Computed properties of Zr3MoIr2 (Cmmm)

Zr3MoIr2 was built from Ti3MoIr2 (Cmmm) by replacing Ti by Zr.

Method
Structure relaxed by r2SCAN in our DFT code. Relaxed separately: the hybrid HSE06 (our DFT code), PBEsol (our DFT code) and the machine-learned potential PET-MAD-S 1.6.

Computing times, on virtual CPUs of a shared AMD EPYC server
Method | k-points | One run
r2SCAN (our DFT code) | 9×9×12 | 77 s on 1 CPU
PBEsol (our DFT code) | 9×9×12 | 50 s on 1 CPU
MS2 (VASP) | 9×9×12 | not given
mBEEF (VASP) | 9×9×12 | not given
HSE06 (our DFT code) | 7×7×10 | 34 s on 8 CPUs
PET-MAD-S 1.6 | n/a | under 1 s on 1 CPU
One run is the wall time to compute the 6-atom cell from scratch, at fixed geometry with those k-points, plus any analysis of its bands, orbitals and charges, which differs between methods.

HSE06 tends to make a metal's bands too wide and its moments too large, so a GGA is often nearer to measurement. The density of states is a broadened average over interpolated bands, and can be 20% or more from the value at the Fermi level itself.

Structure
data_Zr3MoIr2
_symmetry_space_group_name_H-M 'Cmmm'
_symmetry_Int_Tables_number 65
_cell_length_a 4.617
_cell_length_b 13.837
_cell_length_c 3.364
_cell_angle_alpha 90
_cell_angle_beta 90
_cell_angle_gamma 90
loop_
_atom_site_label
_atom_site_fract_x
_atom_site_fract_y
_atom_site_fract_z
Zr1 0 0 0
Zr2 0 0.3346 0
Mo1 0 0.5 0.5
Ir1 0 0.1681 0.5

Stability
At 0 K, r2SCAN finds no imaginary vibration at the zone centre.

Properties
Property | r2SCAN | HSE06 | PBEsol | PET-MAD-S 1.6
Formation energy (eV/atom) | −0.704 | −0.767 | −0.631 | −0.683
Volume per atom (Å³) | 17.91 | 17.73 | 17.46 | 18.05
Bulk modulus (GPa) | n/a | 199 | 200 | 155
Density of states at E_F (states/eV per atom) | 0.41 | 0.30 | 0.47 | n/a
Shear modulus (GPa) | n/a | 85 | 75 | 52
Debye temperature from elasticity (K) | n/a | 344 | 322 | 271
Highest phonon at Γ (cm⁻¹) | 227 | 232 | 230 | 211

It has no band gap in r2SCAN, and the states at the Fermi level are mainly Zr d, Mo d and Ir d. It has none in HSE06 either.